Relaxed structures: GeBiSbTe4

One point defect at a time was put into a sheet of GeBiSbTe4: Ge-on-Te antisite (next to 3 Bi and 3 Sb); Sb vacancy. The perfect cell has 28 atoms. Its lattice was held, and the atoms relaxed.

A neutral Ge-on-Te antisite (next to 3 Bi and 3 Sb) in a sheet of GeBiSbTe4, 28-atom cell, relaxed in PBEsol (GPAW):
28
Lattice="8.4377 0 0 -4.2189 7.3073 0 0 0 24.1158" pbc="T T F"
Te 4.219 0 6.708
Te 2.113 3.656 6.659
Te 6.325 3.656 6.659
Te 4.219 7.303 6.659
Ge 0 2.436 8.014
Ge 4.219 2.471 8.083
Ge -2.14 6.072 8.083
Ge 2.14 6.072 8.083
Te 2.108 1.219 10.002
Te 6.33 1.219 10.002
Te 0 4.87 10.002
Te 4.219 4.872 10.012
Sb 4.219 0 11.688
Sb 0 0.129 11.857
Sb -1.998 3.589 11.857
Sb 1.998 3.589 11.857
Ge 0 2.436 13.528
Te 4.219 2.45 13.648
Te -2.121 6.082 13.648
Te 2.121 6.082 13.648
Bi 2.007 1.277 15.635
Bi 6.43 1.277 15.635
Bi 0 4.754 15.635
Bi 4.219 4.872 15.781
Te 4.219 0 17.295
Te 0 0.029 17.512
Te -2.084 3.639 17.512
Te 2.084 3.639 17.512

A neutral Sb vacancy in a sheet of GeBiSbTe4, 28-atom cell, relaxed in PBEsol (GPAW):
27
Lattice="8.4377 0 0 -4.2189 7.3073 0 0 0 24.1158" pbc="T T F"
Te 0 0 6.654
Te 4.219 0.069 6.733
Te 2.169 3.619 6.733
Te 6.269 3.619 6.733
Ge 0 2.435 8.026
Ge -2.11 6.09 8.026
Ge 2.11 6.09 8.026
Ge 4.219 2.436 8.404
Te 2.095 1.209 10.026
Te 6.343 1.209 10.026
Te 0 4.872 9.987
Te 4.219 4.889 10.026
Sb 4.219 0.006 11.748
Sb 2.114 3.651 11.748
Sb 6.323 3.651 11.748
Te 0 2.308 13.558
Te -2.22 6.153 13.558
Te 2.22 6.153 13.558
Te 4.219 2.436 13.67
Bi 0 4.872 15.353
Bi 2.1 1.212 15.771
Bi 6.338 1.212 15.771
Bi 4.219 4.883 15.771
Te -2.016 3.708 17.42
Te 2.016 3.708 17.42
Te 0 7.199 17.42
Te 0 0 17.556
